Relaxed structures: PdPtTe2

In PdPtTe2, every Te atom was replaced by S or Se. Each began in the structure of PdPtTe2, and the atoms and the lattice relaxed within its symmetry.

PdPtTe2 (C2/m), relaxed in PBE+D3(BJ) (VASP):
{"group": "C2/m", "cell": {"a": 13.109, "b": 3.988, "c": 6.885, "beta": 100.02}, "sites": [["Pd", "4i", 0.0543, 0, 0.6859], ["Pt", "4i", 0.0566, 0.5, 0.1845], ["Te", "4i", 0.1508, 0.5, 0.5505], ["Te", "4i", 0.151, 0, 0.0509]]}

PdPtSe2 (C2/m), relaxed in PBE+D3(BJ) (VASP):
{"group": "C2/m", "cell": {"a": 12.741, "b": 3.743, "c": 6.486, "beta": 99.66}, "sites": [["Pd", "4i", 0.062, 0, 0.6873], ["Pt", "4i", 0.0645, 0.5, 0.1872], ["Se", "4i", 0.1539, 0, 0.0511], ["Se", "4i", 0.1545, 0.5, 0.5496]]}

PdPtSe2 (C2/m), held on the lattice of PdPtTe2, relaxed in PBE+D3(BJ) (VASP):
{"group": "C2/m", "cell": {"a": 13.108, "b": 3.988, "c": 6.885, "beta": 100.03}, "sites": [["Pd", "4i", 0.0564, 0, 0.6873], ["Pt", "4i", 0.0601, 0.5, 0.1846], ["Se", "4i", 0.1373, 0.5, 0.5422], ["Se", "4i", 0.1382, 0, 0.0501]]}
